V6NiPd (Pm-3)

This crystal was built from V3Co (Pm-3n) by replacing 50% of the Co by Pd in an ordered pattern, then replacing Co by Ni.

The geometry is from r2SCAN (VASP, 500 eV cutoff) under symmetry constraints. Single-point runs followed with the hybrid HSE06 (VASP) and RPA@r2SCAN (VASP). Values from PBEsol (VASP) follow a separate relaxation.

Computing times, on virtual CPUs of a shared Intel Xeon server
Method | k-points | One run
r2SCAN (VASP) | 8×8×8 | 4.7 min on 2 CPUs
PBEsol (VASP) | 8×8×8 | 2.5 min on 1 CPU
SCAN (VASP) | 8×8×8 | 8.5 min on 2 CPUs
OFR2 (VASP) | 8×8×8 | 2.2 min on 2 CPUs
HSE06 (VASP) | 6×6×6 | 10 min on 16 CPUs
HSE03 (VASP) | 6×6×6 | 13 min on 16 CPUs
RPA@r2SCAN (VASP) | n/a | 2 h on 16 CPUs
One run is the wall time to compute the 8-atom cell from scratch, at fixed geometry with those k-points, plus any analysis of its bands, orbitals and charges, which differs between methods. HSE06 (VASP) takes its exact exchange from every second k-point along each axis. HSE03 (VASP) takes its exact exchange from every second k-point along each axis. The RPA's time for a cell covers about twenty starts of its program, on the primitive cell and several k-meshes, which count as one run.

The properties listed below are for a state with no moment on Ni. The RPA's numerical error is about 5 meV per atom in a crystal with a clear gap and 15 in one without, or at times three times that, so it doesn't resolve smaller differences. Its formation energies count from magnetic elements whose own energies can be 0.1 to 0.2 eV per atom off. HSE06 tends to make a metal's bands too wide and its moments too large, so a GGA is often nearer to measurement. The density of states is a broadened average over interpolated bands, and can be 20% or more from the value at the Fermi level itself.

{"space_group": "Pm-3 (No. 200)", "abc_angstrom": [4.717, 4.717, 4.717], "angles": [90, 90, 90], "sites": [["V", "6g", 0, 0.2552, 0.5], ["Pd", "1a", 0, 0, 0], ["Ni", "1b", 0.5, 0.5, 0.5]]}

Method | Formation energy (eV/atom) | Volume per atom (Å³) | Density of states at E_F (states/eV per atom)
r2SCAN | −0.143 | 13.12 | 1.43
HSE06 | n/a | n/a | 0.77
PBEsol | −0.153 | 12.85 | 1.51
RPA@r2SCAN | −0.154 | n/a | n/a

It has no band gap in r2SCAN, and the states at the Fermi level are mainly V d. It has none in HSE06 or HSE03 either.

At 0 K, the machine-learned potential SevenNet-l3i5 finds no imaginary vibration in a supercell of 64 atoms.